Relaxed structures: Pt

One point defect at a time was put into pure Pt: Pt vacancy; Pt interstitial. The perfect cell has 27 atoms. Its lattice was held, and the atoms relaxed.

A neutral Pt interstitial in Pt (Fm-3m), 27-atom cell, relaxed in PBE (VASP):
{"group": "Fm-3m", "cell": {"a": 11.903}, "sites": [["Pt", "4a", 0, 0, 0], ["Pt", "4b", 0, 0, 0.5], ["Pt", "24e", 0, 0, 0.3007], ["Pt", "32f", 0.1655, 0.1655, 0.3345], ["Pt", "48h", 0, 0.1679, 0.1679]]}
